Relaxed structures: Ge

Biaxial strain was applied to pure Ge in the (10-10) plane. Positive strain is tensile. The atoms and the rest of the lattice relaxed, so that the only stress is the imposed one.

Ge (P63/mmc), -3% biaxial strain in the (10-10) plane, relaxed in PBEsol (GPAW):
{"group": "Cmcm", "cell": {"a": 3.897, "b": 7.075, "c": 12.767}, "sites": [["Ge", "8f", 0, 0.0005, 0.0943], ["Ge", "8f", 0, 0.3278, 0.6548]]}

Ge (P63/mmc), -1.5% biaxial strain in the (10-10) plane, relaxed in PBEsol (GPAW):
{"group": "Cmcm", "cell": {"a": 3.957, "b": 7.011, "c": 12.964}, "sites": [["Ge", "8f", 0, 0.0001, 0.5937], ["Ge", "8f", 0, 0.3309, 0.6554]]}

Ge (P63/mmc), +1.5% biaxial strain in the (10-10) plane, relaxed in PBEsol (GPAW):
{"group": "Cmcm", "cell": {"a": 4.077, "b": 6.903, "c": 13.359}, "sites": [["Ge", "8f", 0, 0.0002, 0.0929], ["Ge", "8f", 0, 0.3356, 0.6562]]}

Ge (P63/mmc), +3% biaxial strain in the (10-10) plane, relaxed in PBEsol (GPAW):
{"group": "Cmcm", "cell": {"a": 4.138, "b": 6.843, "c": 13.556}, "sites": [["Ge", "8f", 0, 0.0011, 0.0924], ["Ge", "8f", 0, 0.3376, 0.6565]]}

Ge (P63/mmc), +3% biaxial strain in the (10-10) plane, other dimensions held, relaxed in PBEsol (GPAW):
{"group": "Cmcm", "cell": {"a": 4.138, "b": 6.958, "c": 13.556}, "sites": [["Ge", "8f", 0, 0, 0.5928], ["Ge", "8f", 0, 0.3361, 0.6562]]}
